Crystal record: Y3MnAl3SiGe (P-6)

Y3MnAl3SiGe was built from Y3MnAl3Ge2 (P-62m) by replacing 50% of the Ge by Si in an ordered pattern.

VASP relaxed the cell in PBEsol, with PBE PAW potentials (Al, Si, Mn_pv, Ge_d, Y_sv), a 500 eV cutoff, Gaussian smearing of 0.1 eV. A copy was also relaxed with the machine-learned potential SevenNet-0.

Computing times, on virtual CPUs of a shared Intel Xeon server
Method | k-points | One run
PBEsol (VASP) | 6×6×8 | not given
MS2 (GPAW) | 6×6×8 | 6.2 min on 8 CPUs
SevenNet-0 | n/a | under 1 s on 1 CPU
PBEsol+DMFT (w2dynamics) | 10×6×6 | not given
One run is the wall time to compute the 9-atom cell from scratch, at fixed geometry with those k-points, plus any analysis of its bands, orbitals and charges, which differs between methods. DMFT's k-points and times are for primitive cells, which can have fewer atoms, and one run covers its bands and all the iterations of its loop.

The formation energy's elemental references include antiferromagnetic fcc Mn. The anisotropy is the energy with the spins across an axis, as a mean over such directions, less that with them along it. Here that axis is the crystal's main axis of symmetry. It is the spin-orbit part alone, with no dipolar or shape energy, for a perfectly ordered crystal at 0 K, from the magnetic force theorem on a finer k-mesh than the one listed (in the first method, 11×11×16). In tests on 17 metals, PBEsol gave the measured sign for 16, but came within a factor of two for only 10. The spins were started parallel, and another order may lie lower.

{"space_group": "P-6 (No. 174)", "abc_angstrom": [6.856, 6.856, 4.172], "angles": [90, 90, 120], "sites": [["Al", "3k", 0.231, 0.2348, 0.5], ["Mn", "1a", 0, 0, 0], ["Si", "1d", 0.3333, 0.6667, 0.5], ["Ge", "1f", 0.6667, 0.3333, 0.5], ["Y", "3j", 0.0014, 0.4133, 0]]}

Property | Method and value
Formation energy (eV/atom) | PBEsol gives −0.662, SevenNet-0 gives −0.653
Spin moment per atom (μB) | PBEsol gives 0.19
Volume per atom (Å³) | PBEsol gives 18.87, SevenNet-0 gives 19.53
Magnetocrystalline anisotropy (positive for an easy axis), in meV/atom | PBEsol gives −0.032

It has no band gap in PBEsol, and the states at the Fermi level are mainly Mn d and Y d. r2SCAN-L in the program VASP has no result, as it failed a test of convergence. OFR2 in the program VASP has no result, as it failed a test of convergence. Dynamical mean-field theory (PBEsol+DMFT in w2dynamics; U = 6 eV and J = 0.76 eV on Mn d) describes the paramagnet at 600 K. Such results depend on U and J. The paramagnet is a metal whose carriers scatter strongly off the large moments of Mn, so no mass enhancement is given. It has unscreened d moments of up to 2.2 μB.

At 0 K, SevenNet-0 finds no imaginary vibration in a supercell of 72 atoms.